Relaxed structures: TaW2MoN4

Films of TaW2MoN4 with (11-20) faces were cut to different thicknesses. Each has the bulk's composition, and bare surfaces. The in-plane lattice was held at the bulk's, and all atoms relaxed.

The (11-20) surface of TaW2MoN4 (P3m1), 4.3 Å film, relaxed in PBE:
24
Lattice="11.632 0 0 0 4.9698 0 0 0 15.8693" pbc="T T F"
N 1.405 4.134 6.543
N 7.245 0.867 6.563
N 10.199 0.932 6.551
Ta 0.03 2.541 6.579
N 4.494 4.061 6.572
W 8.71 2.287 6.72
W 5.799 2.38 6.688
Mo 2.964 2.71 6.725
Ta 11.622 0.046 7.935
N 4.335 1.541 7.935
N 1.374 1.666 7.935
N 7.17 3.355 7.935
N 10.259 3.374 7.935
Mo 2.848 4.948 7.935
W 8.692 4.889 7.935
W 5.773 4.962 7.935
W 8.71 2.287 9.149
Mo 2.964 2.71 9.144
W 5.799 2.38 9.181
N 7.245 0.867 9.306
N 10.199 0.932 9.318
Ta 0.03 2.541 9.29
N 1.405 4.134 9.326
N 4.494 4.061 9.297

The (11-20) surface of TaW2MoN4 (P3m1), 5.7 Å film, relaxed in PBE:
32
Lattice="11.632 0 0 0 4.9698 0 0 0 17.304" pbc="T T F"
N 7.24 0.899 6.631
N 10.156 0.922 6.611
W 8.697 2.366 6.639
Ta 0.007 2.484 6.602
N 1.447 4.05 6.622
N 4.439 4.08 6.628
Mo 2.923 2.607 6.673
W 5.81 2.505 6.797
N 1.482 1.583 7.797
N 10.103 3.376 7.806
W 5.808 0.008 7.865
W 8.721 0.037 7.891
N 4.283 1.574 7.865
N 7.386 3.392 7.87
Mo 2.915 4.915 7.896
Ta 0.007 4.963 7.854
N 7.386 0.907 9.434
Mo 2.915 2.43 9.408
W 5.808 2.493 9.438
W 8.721 2.522 9.413
N 4.283 4.059 9.439
N 10.103 0.891 9.498
Ta 0.007 2.478 9.45
N 1.482 4.068 9.507
W 5.81 0.02 10.507
Mo 2.923 0.122 10.631
N 1.447 1.565 10.682
N 4.439 1.595 10.676
N 7.24 3.384 10.673
N 10.156 3.407 10.693
W 8.697 4.85 10.665
Ta 0.007 4.969 10.701

The (11-20) surface of TaW2MoN4 (P3m1), 7.2 Å film, relaxed in PBE:
40
Lattice="11.632 0 0 0 4.9698 0 0 0 18.7386" pbc="T T F"
N 7.226 0.934 6.633
N 10.132 0.903 6.571
W 8.661 2.376 6.596
Ta 11.628 2.446 6.573
Mo 2.924 2.598 6.629
N 1.465 4.03 6.586
N 4.404 4.081 6.592
W 5.817 2.595 6.713
Ta 0.017 4.952 7.81
W 8.73 0.029 7.882
N 1.528 1.62 7.899
N 4.345 1.612 7.92
N 10.086 3.333 7.865
N 7.397 3.363 7.939
Mo 2.917 4.942 7.899
W 5.821 4.935 7.892
N 10.088 0.822 9.369
N 7.36 0.853 9.369
Mo 2.901 2.439 9.369
Ta 0.009 2.473 9.369
W 5.755 2.492 9.369
W 8.722 2.513 9.369
N 1.498 4.133 9.369
N 4.298 4.113 9.369
N 1.528 1.62 10.84
N 4.345 1.612 10.819
N 7.397 3.363 10.8
Mo 2.917 4.942 10.84
W 5.821 4.935 10.847
W 8.73 0.029 10.856
N 10.086 3.333 10.874
Ta 0.017 4.952 10.928
W 5.817 2.595 12.026
N 7.226 0.934 12.105
W 8.661 2.376 12.142
Mo 2.924 2.598 12.109
N 4.404 4.081 12.147
N 10.132 0.903 12.167
Ta 11.628 2.446 12.165
N 1.465 4.03 12.152
